Relaxed structures: Hf4CN3

One point defect at a time was put into Hf4CN3: N vacancy (site 1 of 2); N vacancy (site 2 of 2). The perfect cell has 32 atoms. Its lattice was held, and the atoms relaxed.

A neutral N vacancy (site 1 of 2) in Hf4CN3 (R-3m), 32-atom cell, relaxed in PBEsol (Quantum ESPRESSO):
{"group": "R3m", "cell": {"a": 6.408, "c": 31.328}, "sites": [["C", "3a", 0, 0, 0.9996], ["C", "9b", 0.0002, 0.5001, 0], ["Hf", "3a", 0, 0, 0.126], ["Hf", "3a", 0, 0, 0.3741], ["Hf", "3a", 0, 0, 0.6251], ["Hf", "3a", 0, 0, 0.8749], ["Hf", "9b", 0.0008, 0.5004, 0.3745], ["Hf", "9b", 0.007, 0.5035, 0.6257], ["Hf", "9b", 0.1671, 0.3343, 0.4592], ["Hf", "9b", 0.1695, 0.339, 0.2071], ["N", "3a", 0, 0, 0.5001], ["N", "3a", 0, 0, 0.7516], ["N", "9b", 0.0013, 0.5006, 0.4996], ["N", "9b", 0.1667, 0.3333, 0.5821], ["N", "9b", 0.1667, 0.3334, 0.0849]]}

A neutral N vacancy (site 2 of 2) in Hf4CN3 (R-3m), 32-atom cell, relaxed in PBEsol (Quantum ESPRESSO):
{"group": "R-3m", "cell": {"a": 6.408, "c": 31.328}, "sites": [["C", "3b", 0, 0, 0.5], ["C", "9d", 0, 0.5, 0.5], ["Hf", "6c", 0, 0, 0.1252], ["Hf", "6c", 0, 0, 0.3742], ["Hf", "18h", 0.001, 0.5005, 0.1251], ["Hf", "18h", 0.0058, 0.5029, 0.3751], ["N", "6c", 0, 0, 0.2517], ["N", "9e", 0, 0.5, 0], ["N", "18h", 0.0004, 0.5002, 0.251]]}
